Relaxed structures: Al7P5As2

In Al7P5As2, one As atom in 8 (site 1 of 2) was replaced by Ge or Te. All runs used one cell of 56 atoms, in which the atoms and the lattice relaxed.

Al7P5As2 (R3m), relaxed in r2SCAN+D3(BJ):
{"group": "R3m", "cell": {"a": 3.898, "c": 66.808}, "sites": [["Al", "3a", 0, 0, 0.0011], ["Al", "3a", 0, 0, 0.1418], ["Al", "3a", 0, 0, 0.2876], ["Al", "3a", 0, 0, 0.4282], ["Al", "3a", 0, 0, 0.5714], ["Al", "3a", 0, 0, 0.7147], ["Al", "3a", 0, 0, 0.8553], ["As", "3a", 0, 0, 0.608], ["As", "3a", 0, 0, 0.8918], ["P", "3a", 0, 0, 0.0365], ["P", "3a", 0, 0, 0.1772], ["P", "3a", 0, 0, 0.3229], ["P", "3a", 0, 0, 0.4636], ["P", "3a", 0, 0, 0.75]]}

Ge substituting for As (site 1 of 2) in Al7P5As2 (R3m), 1 in 8, spin-polarized, relaxed in r2SCAN:
{"group": "R3m", "cell": {"a": 7.818, "c": 67.395}, "sites": [["Al", "3a", 0, 0, 0.0709], ["Al", "3a", 0, 0, 0.2147], ["Al", "3a", 0, 0, 0.3552], ["Al", "3a", 0, 0, 0.5018], ["Al", "3a", 0, 0, 0.6414], ["Al", "3a", 0, 0, 0.7878], ["Al", "3a", 0, 0, 0.9284], ["Al", "9b", 0.0003, 0.5002, 0.5014], ["Al", "9b", 0.0003, 0.5002, 0.9282], ["Al", "9b", 0.0013, 0.5007, 0.3549], ["Al", "9b", 0.0014, 0.5007, 0.7883], ["Al", "9b", 0.1668, 0.3336, 0.975], ["Al", "9b", 0.1669, 0.3338, 0.5483], ["Al", "9b", 0.167, 0.3339, 0.4045], ["As", "3a", 0, 0, 0.3917], ["As", "9b", 0.0001, 0.5001, 0.1078], ["As", "9b", 0.0013, 0.5007, 0.3913], ["Ge", "3a", 0, 0, 0.1069], ["P", "3a", 0, 0, 0.25], ["P", "3a", 0, 0, 0.537], ["P", "3a", 0, 0, 0.6766], ["P", "3a", 0, 0, 0.823], ["P", "3a", 0, 0, 0.9636], ["P", "9b", 0.0004, 0.5002, 0.5366], ["P", "9b", 0.0004, 0.5002, 0.9634], ["P", "9b", 0.1668, 0.3336, 0.0103], ["P", "9b", 0.1668, 0.3337, 0.5835], ["P", "9b", 0.1674, 0.3348, 0.1568]]}

Ge substituting for As (site 1 of 2) in Al7P5As2 (R3m), 1 in 8, spin-polarized, relaxed in PBEsol:
{"group": "R3m", "cell": {"a": 7.806, "c": 67.323}, "sites": [["Al", "3a", 0, 0, 0.002], ["Al", "3a", 0, 0, 0.1413], ["Al", "3a", 0, 0, 0.2878], ["Al", "3a", 0, 0, 0.4284], ["Al", "3a", 0, 0, 0.5708], ["Al", "3a", 0, 0, 0.7147], ["Al", "3a", 0, 0, 0.8551], ["Al", "9b", 0.0004, 0.5002, 0.0014], ["Al", "9b", 0.0004, 0.5002, 0.4282], ["Al", "9b", 0.0015, 0.5008, 0.8548], ["Al", "9b", 0.0021, 0.5011, 0.2884], ["Al", "9b", 0.1668, 0.3337, 0.475], ["Al", "9b", 0.1669, 0.3339, 0.9046], ["Al", "9b", 0.167, 0.3339, 0.0483], ["As", "3a", 0, 0, 0.8916], ["As", "9b", 0.0006, 0.5003, 0.6079], ["As", "9b", 0.0015, 0.5008, 0.8912], ["Ge", "3a", 0, 0, 0.6069], ["P", "3a", 0, 0, 0.0371], ["P", "3a", 0, 0, 0.1764], ["P", "3a", 0, 0, 0.3231], ["P", "3a", 0, 0, 0.4636], ["P", "3a", 0, 0, 0.7499], ["P", "9b", 0.0004, 0.5002, 0.0367], ["P", "9b", 0.0006, 0.5003, 0.4634], ["P", "9b", 0.1668, 0.3336, 0.5102], ["P", "9b", 0.1669, 0.3338, 0.0835], ["P", "9b", 0.1675, 0.335, 0.6569]]}

Ge substituting for As (site 1 of 2) in Al7P5As2 (R3m), 1 in 8, spin-polarized, relaxed in r2SCAN+D3(BJ):
{"group": "R3m", "cell": {"a": 7.784, "c": 67.116}, "sites": [["Al", "3a", 0, 0, 0.0019], ["Al", "3a", 0, 0, 0.1414], ["Al", "3a", 0, 0, 0.2877], ["Al", "3a", 0, 0, 0.4284], ["Al", "3a", 0, 0, 0.5708], ["Al", "3a", 0, 0, 0.7147], ["Al", "3a", 0, 0, 0.8552], ["Al", "9b", 0.0004, 0.5002, 0.0014], ["Al", "9b", 0.0004, 0.5002, 0.4282], ["Al", "9b", 0.0014, 0.5007, 0.8549], ["Al", "9b", 0.0016, 0.5008, 0.2883], ["Al", "9b", 0.1668, 0.3336, 0.4751], ["Al", "9b", 0.1669, 0.3338, 0.0483], ["Al", "9b", 0.1669, 0.3339, 0.9046], ["As", "3a", 0, 0, 0.8917], ["As", "9b", 0.0002, 0.5001, 0.6078], ["As", "9b", 0.0015, 0.5007, 0.8913], ["Ge", "3a", 0, 0, 0.6069], ["P", "3a", 0, 0, 0.037], ["P", "3a", 0, 0, 0.1765], ["P", "3a", 0, 0, 0.323], ["P", "3a", 0, 0, 0.4636], ["P", "3a", 0, 0, 0.75], ["P", "9b", 0.0004, 0.5002, 0.0366], ["P", "9b", 0.0005, 0.5002, 0.4634], ["P", "9b", 0.1668, 0.3336, 0.5103], ["P", "9b", 0.1669, 0.3337, 0.0835], ["P", "9b", 0.1674, 0.3348, 0.6568]]}

Te substituting for As (site 1 of 2) in Al7P5As2 (R3m), 1 in 8, relaxed in r2SCAN:
{"group": "R3m", "cell": {"a": 7.847, "c": 67.227}, "sites": [["Al", "3a", 0, 0, 0.0675], ["Al", "3a", 0, 0, 0.2149], ["Al", "3a", 0, 0, 0.3546], ["Al", "3a", 0, 0, 0.5023], ["Al", "3a", 0, 0, 0.6411], ["Al", "3a", 0, 0, 0.7885], ["Al", "3a", 0, 0, 0.9283], ["Al", "9b", 0.0003, 0.5001, 0.9282], ["Al", "9b", 0.0014, 0.5007, 0.3543], ["Al", "9b", 0.0015, 0.5008, 0.5017], ["Al", "9b", 0.0026, 0.5013, 0.071], ["Al", "9b", 0.1667, 0.3335, 0.9747], ["Al", "9b", 0.167, 0.3339, 0.5484], ["Al", "9b", 0.1795, 0.359, 0.1225], ["As", "3a", 0, 0, 0.3914], ["As", "9b", 0.0058, 0.5029, 0.3912], ["As", "9b", 0.1684, 0.3369, 0.4411], ["P", "3a", 0, 0, 0.2501], ["P", "3a", 0, 0, 0.5372], ["P", "3a", 0, 0, 0.6765], ["P", "3a", 0, 0, 0.8234], ["P", "3a", 0, 0, 0.9636], ["P", "9b", 0.0001, 0.5, 0.5368], ["P", "9b", 0.0004, 0.5002, 0.9635], ["P", "9b", 0.1667, 0.3334, 0.0102], ["P", "9b", 0.1668, 0.3337, 0.5836], ["P", "9b", 0.1671, 0.3343, 0.1571], ["Te", "3a", 0, 0, 0.1076]]}

Te substituting for As (site 1 of 2) in Al7P5As2 (R3m), 1 in 8, relaxed in PBEsol:
{"group": "R3m", "cell": {"a": 7.836, "c": 67.115}, "sites": [["Al", "3a", 0, 0, 0.0717], ["Al", "3a", 0, 0, 0.2114], ["Al", "3a", 0, 0, 0.359], ["Al", "3a", 0, 0, 0.4977], ["Al", "3a", 0, 0, 0.6456], ["Al", "3a", 0, 0, 0.7851], ["Al", "3a", 0, 0, 0.9325], ["Al", "9b", 0.0001, 0.5001, 0.3587], ["Al", "9b", 0.0006, 0.5003, 0.7849], ["Al", "9b", 0.0259, 0.513, 0.2108], ["Al", "9b", 0.1668, 0.3336, 0.4052], ["Al", "9b", 0.1674, 0.3348, 0.8315], ["Al", "9b", 0.1674, 0.3348, 0.9791], ["Al", "9b", 0.1681, 0.3362, 0.2623], ["As", "3a", 0, 0, 0.6088], ["As", "9b", 0.0042, 0.5021, 0.8923], ["As", "9b", 0.1699, 0.3397, 0.9423], ["P", "3a", 0, 0, 0.0364], ["P", "3a", 0, 0, 0.1764], ["P", "3a", 0, 0, 0.3236], ["P", "3a", 0, 0, 0.4627], ["P", "3a", 0, 0, 0.7499], ["P", "9b", 0.0003, 0.5002, 0.7497], ["P", "9b", 0.0008, 0.5004, 0.1761], ["P", "9b", 0.1667, 0.3334, 0.6565], ["P", "9b", 0.1667, 0.3334, 0.7964], ["P", "9b", 0.1669, 0.3338, 0.3699], ["Te", "3a", 0, 0, 0.8924]]}

Te substituting for As (site 1 of 2) in Al7P5As2 (R3m), 1 in 8, relaxed in r2SCAN+D3(BJ):
{"group": "R3m", "cell": {"a": 7.813, "c": 66.937}, "sites": [["Al", "3a", 0, 0, 0.1454], ["Al", "3a", 0, 0, 0.2851], ["Al", "3a", 0, 0, 0.4325], ["Al", "3a", 0, 0, 0.5717], ["Al", "3a", 0, 0, 0.7115], ["Al", "3a", 0, 0, 0.8589], ["Al", "3a", 0, 0, 0.9977], ["Al", "9b", 0.0002, 0.5001, 0.8586], ["Al", "9b", 0.0006, 0.5003, 0.285], ["Al", "9b", 0.0257, 0.5129, 0.7109], ["Al", "9b", 0.1668, 0.3336, 0.9052], ["Al", "9b", 0.1674, 0.3348, 0.479], ["Al", "9b", 0.1674, 0.3348, 0.3316], ["Al", "9b", 0.168, 0.3359, 0.7623], ["As", "3a", 0, 0, 0.1086], ["As", "9b", 0.0037, 0.5019, 0.3923], ["As", "9b", 0.1696, 0.3393, 0.4422], ["P", "3a", 0, 0, 0.2499], ["P", "3a", 0, 0, 0.5364], ["P", "3a", 0, 0, 0.6766], ["P", "3a", 0, 0, 0.8235], ["P", "3a", 0, 0, 0.9628], ["P", "9b", 0.0001, 0.5, 0.8231], ["P", "9b", 0.0004, 0.5002, 0.2497], ["P", "9b", 0.0009, 0.5004, 0.6762], ["P", "9b", 0.1667, 0.3334, 0.2965], ["P", "9b", 0.1669, 0.3338, 0.8699], ["Te", "3a", 0, 0, 0.3924]]}
